Crystal record: Ru2CoAl (P4/mmm)

This crystal was derived from Pt2CuAl (P4/mmm) by replacing Pt by Ru, then replacing Cu by Co.

Method
Structure relaxed by r2SCAN in the program VASP. Also run on that structure: PBEsol+SOC (VASP). Relaxed separately: PBEsol (VASP).

Computing times, on virtual CPUs of a shared Intel Xeon server
Method | k-points | One run
r2SCAN (VASP) | 9×9×12 | not given
r2SCAN (GPAW) | 9×9×12 | 3.1 min on 8 CPUs
PBEsol (VASP) | 9×9×12 | not given
PBEsol+SOC (VASP) | 9×9×12 | not given
rSCAN (GPAW) | 9×9×12 | 6.7 min on 4 CPUs
One run is the wall time to compute the 4-atom cell from scratch, at fixed geometry with those k-points, plus any analysis of its bands, orbitals and charges, which differs between methods.

A machine-learned potential finds that this structure, once disturbed, distorts and gains at least 7 meV per atom. r2SCAN tends to overstate a metal's moments. The density of states is a broadened average over interpolated bands, and can be 20% or more from the value at the Fermi level itself. Bulk Ru2CoAl was computed with parallel spins. At its relaxed geometry under PBEsol, the lower of two antiparallel starts ends within 15 meV per magnetic atom, so the true order is left open. That test may not hold for r2SCAN, which finds much larger moments.

Structure
The crystal is tetragonal (P4/mmm). Its primitive cell in POSCAR format:
Ru2CoAl
1.0
4.1804 0 0
0 4.1804 0
0 0 2.9648
Al Co Ru
1 1 2
Direct
0.5 0.5 0
0 0 0
0 0.5 0.5
0.5 0 0.5

Properties
Property | r2SCAN | PBEsol | PBEsol+SOC
Formation energy (eV/atom) | −0.264 | −0.155 | n/a
Spin moment per atom (μB) | 0.69 | 0.42 | 0.45
Volume per atom (Å³) | 12.95 | 12.55 | n/a
Bulk modulus (GPa) | 230 | 248 | n/a
Density of states at E_F (states/eV per atom) | 0.76 | 1.26 | 1.35
Shear modulus (GPa) | 121 | 112 | n/a

It has no band gap in r2SCAN, and the states at the Fermi level are mainly Ru d and Co d. The hybrid HSE06 in the program VASP has no result, as it failed a test of convergence.

Stability
At 0 K, PBEsol finds no imaginary vibration at the zone centre, though the machine-learned potential PET-OMat-S finds it unstable, with imaginary vibration in a supercell of 64 atoms (down to 63i cm⁻¹).